Trigonal AlHfCN from first principles

AlHfCN was derived from AlZrCN (R3m; itself made from VTiCN by substitution) by replacing Zr by Hf.

Method
Structure relaxed by r2SCAN in our DFT code. Also run on that structure: revTPSS (VASP). Relaxed separately: PBEsol (our DFT code) and the machine-learned potential MACE-MPA-0.

Computing times, on virtual CPUs of a shared Intel Xeon (Granite Rapids) server
Method | k-points | One run
r2SCAN (our DFT code) | 13×13×13 | 2.4 min on 1 CPU
r2SCAN (GPAW) | 13×13×13 | not given
PBEsol (our DFT code) | 13×13×13 | 61 s on 1 CPU
revTPSS (VASP) | 13×13×13 | not given
MACE-MPA-0 | n/a | under 1 s on 1 CPU
One run is the wall time to compute the 4-atom cell from scratch, at fixed geometry with those k-points, plus any analysis of its bands, orbitals and charges, which differs between methods.

The density of states is a broadened average over interpolated bands, and can be 20% or more from the value at the Fermi level itself. The formation energy's elemental references include diamond-cubic C.

Structure
The crystal is trigonal (R3m). Its primitive cell in JSON:
{"lattice_angstrom": [[3.1515, 0.0, 0.0], [-1.5758, -2.7293, 0.0], [0.0, 1.8195, -4.9945]], "species": ["C", "N", "Al", "Hf"], "fractional": [[0.0036, 0.0072, 0.0109], [0.4954, 0.9909, 0.4863], [0.7473, 0.4946, 0.2419], [0.2537, 0.5073, 0.761]]}

Properties
Band gap (eV): r2SCAN gives 0.12, PBEsol gives 0.00, revTPSS gives 0.00
Formation energy (eV/atom): r2SCAN gives −0.991, PBEsol gives −0.887, MACE-MPA-0 gives −0.873
Volume per atom (Å³): r2SCAN gives 10.74, PBEsol gives 10.63, MACE-MPA-0 gives 10.84
Bulk modulus (GPa): PBEsol gives 230
Density of states at E_F (states/eV per atom): PBEsol gives 0.05, revTPSS gives 0.04
Shear modulus (GPa): PBEsol gives 110
Debye temperature from elasticity (K): PBEsol gives 527
Highest phonon at Γ (cm⁻¹): PBEsol gives 700, MACE-MPA-0 gives 645

Stability
At 0 K, MACE-MPA-0 finds it unstable against strain.